Crystal record: Ba3SrNi4F16 (Cm)

The starting structure is that of Ba3SrMg4F16 (Cm), with Mg replaced by Ni.

VASP relaxed the atoms and the lattice in PBE+U, with PBE PAW potentials (F, Ni_pv, Sr_sv, Ba_sv_GW), a 520 eV cutoff, Gaussian smearing of 0.05 eV, U = 6.2 eV on Ni d and 6×6×6 k-points along the computed cell's own vectors. r2SCAN was run once at that geometry, with no U, from the same starting spins. The spins are collinear and spin–orbit coupling is left out, so no moment has an orbital part. An atom's moment is the part within a sphere round it, so the atoms' moments needn't add up to the cell's. In a test, such moments on V to Ni lay typically 0.2 to 0.4 μB from measured ordered moments. In a test, a search of spin orders like the one below ended with antiparallel spins for three in four known antiferromagnets, and with parallel ones for seven in eight ferromagnets.

Computing times, on virtual CPUs of a shared Intel Xeon server
Method | k-points | Work | Runs | Total CPU time
PBE+U (VASP) | 6×6×6 | 1 cell of 24 atoms, relaxed | 6 | 28 h
r2SCAN (VASP) | 6×6×6 | 1 cell of 24 atoms, fixed geometry | 1 | 14 h
A total includes any relaxation, mostly from another method's geometry, and further runs for band edges, spin states, other properties or references, whose cells and meshes can differ.

The PBE+U formation energy is against the pure elements, each relaxed by the same method but with no U on Ni. It includes the fitted corrections of Wang et al. (2021) that the Materials Project uses: −0.462 eV for each F and −2.541 eV for each Ni. In a test on known compounds, such values lay typically 0.05 eV per atom from measured enthalpies, and over 0.18 in one case of ten. It doesn't show whether the crystal is stable against other compounds.

Property | Method and value
Net spin moment of the 24-atom cell | PBE+U gives 0.00 μB, r2SCAN gives 0.01 μB
Formation energy | PBE+U gives −3.283 eV/atom
Volume | PBE+U gives 14.87 Å³ per atom

In PBE+U the state given has antiparallel spins that cancel, and a gap at the computed k-points. Its spins started with sizes of 3 μB on Ni. The crystal was first relaxed from a start with parallel spins, and two other patterns of signs were then tried at that geometry. The lower lay 6 meV per atom of Ni below the first state, so it was relaxed in its turn and is the one given. The first had parallel spins, with a net moment of 8.00 μB for this cell. So small a difference leaves the true order open. The relaxation kept the symmetry of the atoms and their starting spins. Any distortions of under 0.02 Å were then averaged out.

The crystal is monoclinic (Cm). Its 24-atom cell in POSCAR format:
Ba3SrNi4F16
1.0
0 -4.1438 0
-9.3582 2.0719 -0.007
-2.1832 2.0719 -9.2019
F Ni Sr Ba
16 4 1 3
Direct
0.1631 0.6245 0.7016
0.1597 0.1062 0.2132
0.8366 0.5409 0.1324
0.8334 0.0406 0.6261
0.0284 0.2804 0.7763
0.0306 0.7904 0.2709
0.9678 0.9746 0.9611
0.9727 0.4785 0.4668
0.582 0.1774 0.9866
0.585 0.6966 0.4733
0.416 0.764 0.0681
0.4215 0.2709 0.572
0.1984 0.3859 0.0108
0.1996 0.9007 0.4984
0.7996 0.7373 0.8618
0.7998 0.237 0.3627
0.0863 0.1749 0.9976
0.0872 0.6884 0.486
0.9141 0.7583 0.07
0.9143 0.258 0.5705
0.6572 0.9772 0.3372
0.3517 0.4246 0.2788
0.3482 0.9194 0.777
0.6469 0.468 0.8257

Spin moments in μB, in the same order of atoms:
PBE+U: 0.02 0.03 −0.02 −0.03 0.00 0.00 0.00 0.00 0.04 0.04 −0.04 −0.04 0.02 0.03 −0.02 −0.02 1.84 1.84 −1.84 −1.84 0.00 0.00 0.00 0.00
r2SCAN: −0.04 −0.04 0.04 0.04 0.00 0.00 0.00 0.00 −0.06 −0.06 0.06 0.06 −0.04 −0.04 0.04 0.04 −1.76 −1.76 1.76 1.76 0.00 0.00 0.00 0.00